Relaxed structures: InGaO3

Superlattices of InGaO3 and InAlO3 were built with (0001) interfaces. Each has n planes of Ga and then n of Al, and n was varied. Each stands free: its atoms and lattice relaxed, so the two kinds of layer share one in-plane lattice. The two pure crystals are given unstrained, in the same structure.

In2AlGaO6 (P-6m2), 1 + 1 superlattice, relaxed in PBEsol (VASP):
{"group": "P-6m2", "cell": {"a": 3.293, "c": 11.985}, "sites": [["Al", "1f", "2/3", "1/3", 0.5], ["Ga", "1c", "1/3", "2/3", 0], ["In", "2g", 0, 0, 0.254], ["O", "1a", 0, 0, 0], ["O", "1b", 0, 0, 0.5], ["O", "2h", "1/3", "2/3", 0.1646], ["O", "2i", "2/3", "1/3", 0.3436]]}
